Relaxed structures: GaAl5As6

In GaAl5As6, every As atom was replaced by P or Sb. Each began in the structure of GaAl5As6, and the atoms and the lattice relaxed within its symmetry.

GaAl5As6 (Pmm2), relaxed in r2SCAN (VASP):
{"group": "Pmm2", "cell": {"a": 4.016, "b": 12.047, "c": 5.668}, "sites": [["Al", "1c", 0.5, 0, 0.4998], ["Al", "2g", 0, 0.1668, 0.9997], ["Al", "2h", 0.5, 0.3334, 0.5001], ["As", "1a", 0, 0, 0.2498], ["As", "1d", 0.5, 0.5, 0.7496], ["As", "2g", 0, 0.3332, 0.2506], ["As", "2h", 0.5, 0.1667, 0.7498], ["Ga", "1b", 0, 0.5, 0.0004]]}

GaAl5As6 (Pmm2), relaxed in LDA (GPAW):
{"group": "Pmm2", "cell": {"a": 3.989, "b": 11.966, "c": 5.625}, "sites": [["Al", "1c", 0.5, 0, 0.4998], ["Al", "2g", 0, 0.1668, 0.9997], ["Al", "2h", 0.5, 0.3334, 0.5001], ["As", "1a", 0, 0, 0.2499], ["As", "1d", 0.5, 0.5, 0.7494], ["As", "2g", 0, 0.3332, 0.2507], ["As", "2h", 0.5, 0.1666, 0.7498], ["Ga", "1b", 0, 0.5, 0.0004]]}

GaAl5P6 (Pmm2), relaxed in r2SCAN (VASP):
{"group": "Pmm2", "cell": {"a": 3.869, "b": 11.607, "c": 5.464}, "sites": [["Al", "1c", 0.5, 0, 0.5], ["Al", "2g", 0, 0.1669, 0.9999], ["Al", "2h", 0.5, 0.3336, 0.5], ["Ga", "1b", 0, 0.5, 0], ["P", "1a", 0, 0, 0.2499], ["P", "1d", 0.5, 0.5, 0.7499], ["P", "2g", 0, 0.3335, 0.2504], ["P", "2h", 0.5, 0.1668, 0.7498]]}

GaAl5P6 (Pmm2), relaxed in LDA (GPAW):
{"group": "Pmm2", "cell": {"a": 3.848, "b": 11.541, "c": 5.43}, "sites": [["Al", "1c", 0.5, 0, 0.5], ["Al", "2g", 0, 0.1667, 0.9999], ["Al", "2h", 0.5, 0.3333, 0.5], ["Ga", "1b", 0, 0.5, 0], ["P", "1a", 0, 0, 0.2501], ["P", "1d", 0.5, 0.5, 0.7485], ["P", "2g", 0, 0.333, 0.2508], ["P", "2h", 0.5, 0.1666, 0.75]]}

GaAl5Sb6 (Pmm2), relaxed in LDA (GPAW):
{"group": "Pmm2", "cell": {"a": 4.313, "b": 12.94, "c": 6.078}, "sites": [["Al", "1c", 0.5, 0, 0.4997], ["Al", "2g", 0, 0.1673, 0.9998], ["Al", "2h", 0.5, 0.3342, 0.5002], ["Ga", "1b", 0, 0.5, 0.0004], ["Sb", "1a", 0, 0, 0.2493], ["Sb", "1d", 0.5, 0.5, 0.7531], ["Sb", "2g", 0, 0.3345, 0.2496], ["Sb", "2h", 0.5, 0.167, 0.7492]]}

GaAl5P6 (Pmm2), held on the lattice of GaAl5As6, relaxed in r2SCAN (VASP):
{"group": "Pmm2", "cell": {"a": 4.016, "b": 12.046, "c": 5.668}, "sites": [["Al", "1c", 0.5, 0, 0.5], ["Al", "2g", 0, 0.1667, 0.9998], ["Al", "2h", 0.5, 0.3334, 0.5], ["Ga", "1b", 0, 0.5, 0.0002], ["P", "1a", 0, 0, 0.25], ["P", "1d", 0.5, 0.5, 0.7489], ["P", "2g", 0, 0.333, 0.2507], ["P", "2h", 0.5, 0.1667, 0.7499]]}

GaAl5P6 (Pmm2), held on the lattice of GaAl5As6, relaxed in LDA (GPAW):
{"group": "Pmm2", "cell": {"a": 3.989, "b": 11.966, "c": 5.625}, "sites": [["Al", "1c", 0.5, 0, 0.5], ["Al", "2g", 0, 0.1667, 0.9998], ["Al", "2h", 0.5, 0.3334, 0.5], ["Ga", "1b", 0, 0.5, 0.0002], ["P", "1a", 0, 0, 0.2501], ["P", "1d", 0.5, 0.5, 0.7487], ["P", "2g", 0, 0.333, 0.2508], ["P", "2h", 0.5, 0.1666, 0.7499]]}
